SrMnAl6 (P4/mmm)

This crystal was built from SrCuAl6 (P4/mmm) by replacing Cu by Mn.

How was it computed?
Our DFT code relaxed the cell in r2SCAN, with our DFT code's soft PAW datasets, plane waves to 500 eV, Gaussian smearing of 0.1 eV. A copy was also relaxed with the hybrid HSE06 (our DFT code) and PBEsol (our DFT code).

Computing times, on virtual CPUs of a shared AMD EPYC server
Method | k-points | One run
r2SCAN (our DFT code) | 9×9×5 | 67 s on 1 CPU
PBEsol (our DFT code) | 9×9×5 | 48 s on 1 CPU
r2SCAN+SOC (VASP) | 9×9×5 | not given
SCAN (GPAW) | 9×9×5 | not given
HSE06 (our DFT code) | 7×7×4 | 83 s on 4 CPUs
One run is the wall time to compute the 8-atom cell from scratch, at fixed geometry with those k-points, plus any analysis of its bands, orbitals and charges, which differs between methods.

r2SCAN tends to overstate a metal's moments. The formation energy's elemental references include antiferromagnetic fcc Mn. HSE06 tends to make a metal's bands too wide and its moments too large, so a GGA is often nearer to measurement. The density of states is a broadened average over interpolated bands, and can be 20% or more from the value at the Fermi level itself. Bulk SrMnAl6 was computed with parallel spins. At its relaxed geometry under PBEsol, the lower of two antiparallel starts ends about 20 meV per magnetic atom higher, and no other order was tried. That test may not hold for r2SCAN, which finds much larger moments.

What does the calculation predict?
Property | r2SCAN | HSE06 | PBEsol
Formation energy (eV/atom) | −0.153 | −0.091 | −0.096
Spin moment per atom (μB) | 0.38 | 0.44 | 0.32
Volume per atom (Å³) | 20.11 | 20.49 | 19.45
Bulk modulus (GPa) | 66 | 59 | 69
Density of states at E_F (states/eV per atom) | 0.36 | 0.32 | 0.48

It has no band gap in r2SCAN, and the states at the Fermi level are mainly Al p and Mn d. It has none in HSE06 either.

What is known of its stability?
At 0 K, PBEsol finds no imaginary vibration at the zone centre.

Where are the atoms?
data_SrMnAl6
_symmetry_space_group_name_H-M 'P4/mmm'
_symmetry_Int_Tables_number 123
_cell_length_a 4.3
_cell_length_b 4.3
_cell_length_c 8.701
_cell_angle_alpha 90
_cell_angle_beta 90
_cell_angle_gamma 90
loop_
_atom_site_label
_atom_site_fract_x
_atom_site_fract_y
_atom_site_fract_z
Al1 0.5 0.5 0.1492
Al2 0 0.5 0.3338
Mn1 0 0 0.5
Sr1 0 0 0